Computed properties of Hf3SnS8 (P2)

This crystal was modelled from SnO2 (Pbcn) by replacing 75% of the Sn by Hf in an ordered pattern, then replacing O by S.

How was it computed?
We optimised the atoms and lattice with plane-wave r2SCAN in our DFT code, keeping the symmetry. We then ran G0W0@HSE06 (VASP) on the result.

Computing times, on virtual CPUs of a shared AMD EPYC server
Method | k-points | One run
r2SCAN (our DFT code) | 5×5×5 | 3.2 min on 1 CPU
r2SCAN (VASP) | 5×5×5 | not given
TPSS (VASP) | 5×5×5 | not given
Hartree-Fock (VASP) | 3×3×3 | not given
HSE06 (our DFT code) | 5×5×5 | 3.5 min on 6 CPUs
G0W0@HSE06 (VASP) | 3×3×3 | not given
evGW@r2SCAN (VASP) | 2×2×2 | not given
One run is the wall time to compute the 12-atom cell from scratch, at fixed geometry with those k-points, plus any analysis of its bands, orbitals and charges, which differs between methods.

The G0W0@HSE06 k-mesh misses a band edge, which was reached by a step of 0.16 eV along the r2SCAN bands. The formation energy's elemental references include the S8 molecule.

Where are the atoms?
The crystal is monoclinic (P2). Its primitive cell in extended XYZ format, in Å:
12
Lattice="5.7644 0 0.0233 0 7.2128 0 0.0246 0 6.3728" pbc="T T T"
S 1.39 0.834 0.488
S 4.359 6.425 5.931
S 1.482 2.772 3.667
S 4.306 4.424 2.679
S 4.319 2.772 5.916
S 1.471 4.424 0.531
S 4.386 0.834 2.722
S 1.442 6.425 3.651
Hf 0.018 0.937 4.78
Hf 0.006 6.231 1.593
Hf 2.888 2.606 1.605
Sn 2.901 4.592 4.791

What is known of its stability?
At 0 K, the machine-learned potential MACE-MPA-0 finds no imaginary vibration in a supercell of 48 atoms.

What does the calculation predict?
Method | Band gap (eV) | Formation energy (eV/atom) | Volume per atom (Å³) | Harmonic-mean electron mass (m_e)
r2SCAN | 0.52 | −1.375 | 22.08 | 0.613
G0W0@HSE06 | 1.21 | n/a | n/a | n/a

In r2SCAN the gap is indirect; the valence edge is mainly S p; the conduction edge is mainly Hf d, S p and Sn s. evGW@r2SCAN tends to overestimate gaps. The self-consistent evGW@r2SCAN in the program VASP gives a band gap of 1.23 eV. Hartree-Fock typically makes a semiconductor's gap 5.9 eV too wide. Hartree-Fock in the program VASP disagrees on the band gap, giving 6.77 eV. PBEsol+D3(BJ)-ATM in our DFT code disagrees on the band gap, giving 0.09 eV.